Relaxed structures: Ca3N2

Films of Ca3N2 with (10-10) faces were cut to different thicknesses. Each has the bulk's composition, and bare surfaces. The in-plane lattice was held at the bulk's, and all atoms relaxed.

Ca3N2 (R-3c), relaxed in HSE06:
{"group": "R-3c", "cell": {"a": 6.16, "c": 16.51}, "sites": [["Ca", "18e", 0, 0.2992, 0.75], ["N", "12c", 0, 0, 0.146]]}

The (10-10) surface of Ca3N2 (R-3c), 3.5 Å film, relaxed in r2SCAN:
20
Lattice="16.5105 0 0 0 6.1613 0 0 0 15.1213" pbc="T T F"
Ca 0.962 1.845 6.308
Ca 9.217 4.316 6.308
Ca 6.974 0.992 6.853
Ca 15.23 5.169 6.853
Ca 13.208 2.36 7.048
Ca 4.953 3.801 7.048
N 2.872 2.783 7.253
N 11.127 3.378 7.253
N 15.738 3.016 7.367
N 7.483 3.145 7.367
N 0.772 0.065 7.754
N 9.027 6.097 7.754
N 13.639 0.298 7.868
N 5.384 5.864 7.868
Ca 3.303 0.72 8.073
Ca 11.558 5.441 8.073
Ca 9.536 2.089 8.268
Ca 1.281 4.073 8.268
Ca 15.548 1.235 8.813
Ca 7.293 4.926 8.813

The (10-10) surface of Ca3N2 (R-3c), 3.5 Å film, relaxed in PBEsol:
20
Lattice="16.4278 0 0 0 6.1139 0 0 0 15.1213" pbc="T T F"
Ca 0.952 1.842 6.314
Ca 9.166 4.271 6.314
Ca 6.949 0.985 6.83
Ca 15.163 5.129 6.83
Ca 13.142 2.349 7.065
Ca 4.928 3.765 7.065
N 2.848 2.765 7.274
N 11.062 3.349 7.274
N 15.665 2.995 7.386
N 7.451 3.119 7.386
N 0.763 0.062 7.735
N 8.977 6.052 7.735
N 13.58 0.292 7.848
N 5.366 5.822 7.848
Ca 3.286 0.708 8.056
Ca 11.5 5.406 8.056
Ca 9.478 2.072 8.291
Ca 1.265 4.042 8.291
Ca 15.475 1.214 8.807
Ca 7.262 4.899 8.807

The (10-10) surface of Ca3N2 (R-3c), 3.5 Å film, relaxed in HSE06:
20
Lattice="16.5094 0 0 0 6.1601 0 0 0 15.1213" pbc="T T F"
Ca 0.959 1.837 6.315
Ca 9.214 4.323 6.315
Ca 6.963 0.995 6.88
Ca 15.218 5.165 6.88
Ca 13.203 2.353 7.056
Ca 4.948 3.807 7.056
N 2.878 2.783 7.234
N 11.133 3.377 7.234
N 15.734 3.016 7.361
N 7.479 3.144 7.361
N 0.776 0.064 7.76
N 9.03 6.096 7.76
N 13.631 0.297 7.888
N 5.376 5.863 7.888
Ca 3.306 0.727 8.065
Ca 11.561 5.433 8.065
Ca 9.546 2.085 8.241
Ca 1.291 4.075 8.241
Ca 15.55 1.243 8.806
Ca 7.296 4.917 8.806

The (10-10) surface of Ca3N2 (R-3c), 5.3 Å film, relaxed in r2SCAN:
30
Lattice="16.5105 0 0 0 6.1613 0 0 0 16.8862" pbc="T T F"
Ca 12.7 1.542 6.424
Ca 4.445 4.62 6.424
Ca 1.249 1.864 6.487
Ca 9.504 4.298 6.487
Ca 7.007 0.802 6.933
N 7.947 2.774 6.943
N 3.099 3.048 6.879
N 11.355 3.113 6.879
N 16.202 3.387 6.943
Ca 15.262 5.359 6.933
N 13.464 0.29 8.292
Ca 9.806 1.805 8.258
Ca 1.551 4.356 8.258
N 5.209 5.871 8.292
Ca 15.135 2.072 8.443
Ca 6.879 4.089 8.443
N 0.294 0.29 8.594
Ca 3.953 1.805 8.628
Ca 12.208 4.356 8.628
N 8.55 5.871 8.594
N 5.811 2.774 9.943
N 14.067 3.387 9.943
Ca 6.752 0.802 9.953
N 10.659 3.048 10.007
N 2.404 3.113 10.007
Ca 15.007 5.359 9.953
Ca 12.51 1.864 10.399
Ca 4.255 4.298 10.399
Ca 1.059 1.542 10.462
Ca 9.314 4.62 10.462

The (10-10) surface of Ca3N2 (R-3c), 5.3 Å film, relaxed in PBEsol:
30
Lattice="16.4278 0 0 0 6.1139 0 0 0 16.8862" pbc="T T F"
Ca 12.588 1.474 6.453
Ca 4.375 4.64 6.453
Ca 1.239 1.826 6.555
Ca 9.453 4.288 6.555
Ca 6.965 0.791 6.93
N 3.08 3.036 6.928
N 11.294 3.078 6.928
Ca 15.179 5.323 6.93
N 7.955 2.717 6.993
N 16.169 3.397 6.993
N 13.398 0.316 8.309
Ca 9.74 1.768 8.26
Ca 1.526 4.345 8.26
N 5.184 5.797 8.309
Ca 15.059 2.088 8.443
Ca 6.845 4.026 8.443
N 0.292 0.316 8.577
Ca 3.95 1.768 8.626
Ca 12.164 4.345 8.626
N 8.505 5.797 8.577
N 5.735 2.717 9.893
N 13.949 3.397 9.893
Ca 6.724 0.791 9.956
N 10.609 3.036 9.959
N 2.395 3.078 9.959
Ca 14.938 5.323 9.956
Ca 12.45 1.826 10.331
Ca 4.236 4.288 10.331
Ca 1.101 1.474 10.433
Ca 9.315 4.64 10.433

The (10-10) surface of Ca3N2 (R-3c), 5.3 Å film, relaxed in HSE06:
30
Lattice="16.5094 0 0 0 6.1601 0 0 0 16.8862" pbc="T T F"
Ca 12.696 1.527 6.429
Ca 1.251 1.895 6.437
Ca 9.506 4.265 6.437
Ca 4.441 4.633 6.429
Ca 7.03 0.82 6.939
N 7.909 2.816 6.908
N 3.081 3.071 6.858
N 11.336 3.089 6.858
N 16.164 3.344 6.908
Ca 15.285 5.34 6.939
N 13.473 0.246 8.248
N 5.218 5.914 8.248
Ca 9.8 1.831 8.289
Ca 1.545 4.329 8.289
Ca 15.134 2.041 8.443
Ca 6.879 4.119 8.443
N 0.285 0.246 8.638
Ca 3.958 1.831 8.597
Ca 12.213 4.329 8.597
N 8.539 5.914 8.638
Ca 6.728 0.82 9.947
Ca 14.982 5.34 9.947
N 5.849 2.816 9.979
N 2.422 3.089 10.028
N 10.677 3.071 10.028
N 14.103 3.344 9.979
Ca 12.506 1.895 10.449
Ca 4.252 4.265 10.449
Ca 1.062 1.527 10.457
Ca 9.317 4.633 10.457

The (10-10) surface of Ca3N2 (R-3c), 7.1 Å film, relaxed in r2SCAN:
40
Lattice="16.5105 0 0 0 6.1613 0 0 0 18.6511" pbc="T T F"
Ca 12.142 0.938 6.695
Ca 1.196 2.841 6.738
Ca 9.451 3.32 6.738
Ca 3.887 5.223 6.695
Ca 7.223 0.71 6.765
Ca 15.478 5.452 6.765
N 0.593 0.8 7.326
N 8.848 5.362 7.326
N 13.672 0.045 8.018
N 11.218 2.433 7.987
N 2.963 3.728 7.987
N 5.417 6.116 8.018
N 7.957 2.296 8.229
N 16.212 3.865 8.229
Ca 15.201 1.797 8.659
Ca 4.242 1.903 8.687
Ca 12.497 4.259 8.687
Ca 6.945 4.364 8.659
Ca 9.623 0.688 8.862
Ca 1.368 5.474 8.862
Ca 1.384 2.393 9.789
Ca 9.639 3.768 9.789
Ca 6.765 1.178 9.964
Ca 12.317 1.283 9.992
Ca 4.062 4.878 9.992
Ca 15.02 4.983 9.964
N 3.05 0.784 10.422
N 11.305 5.377 10.422
N 13.845 3.035 10.633
N 5.59 3.126 10.633
N 16.299 0.647 10.664
N 8.044 5.514 10.664
N 10.414 2.281 11.325
N 2.159 3.88 11.325
Ca 9.811 0.239 11.913
Ca 3.784 2.371 11.886
Ca 12.039 3.79 11.886
Ca 1.556 5.922 11.913
Ca 15.375 2.142 11.957
Ca 7.12 4.019 11.957

The (10-10) surface of Ca3N2 (R-3c), 7.1 Å film, relaxed in PBEsol:
40
Lattice="16.4278 0 0 0 6.1139 0 0 0 18.6511" pbc="T T F"
Ca 12.197 1.016 6.657
Ca 1.184 2.828 6.746
Ca 9.398 3.286 6.746
Ca 3.983 5.098 6.657
Ca 7.163 0.685 6.788
Ca 15.377 5.429 6.788
N 0.499 0.852 7.403
N 8.713 5.262 7.403
N 11.167 2.399 7.958
N 2.953 3.714 7.958
N 13.593 0.055 8.055
N 5.379 6.059 8.055
N 7.945 2.244 8.234
N 16.159 3.87 8.234
Ca 15.117 1.81 8.693
Ca 4.197 1.89 8.681
Ca 12.411 4.224 8.681
Ca 6.903 4.304 8.693
Ca 9.612 0.648 8.835
Ca 1.399 5.466 8.835
Ca 1.339 2.409 9.816
Ca 9.553 3.705 9.816
Ca 6.755 1.167 9.971
Ca 12.263 1.247 9.958
Ca 4.049 4.867 9.958
Ca 14.969 4.947 9.971
N 3.007 0.813 10.418
N 11.221 5.301 10.418
N 13.787 3.002 10.596
N 5.573 3.112 10.596
N 16.213 0.658 10.693
N 7.999 5.456 10.693
N 10.453 2.205 11.248
N 2.239 3.908 11.248
Ca 9.768 0.229 11.905
Ca 3.789 2.372 11.863
Ca 12.003 3.742 11.863
Ca 1.554 5.885 11.905
Ca 15.183 2.041 11.994
Ca 6.969 4.073 11.994
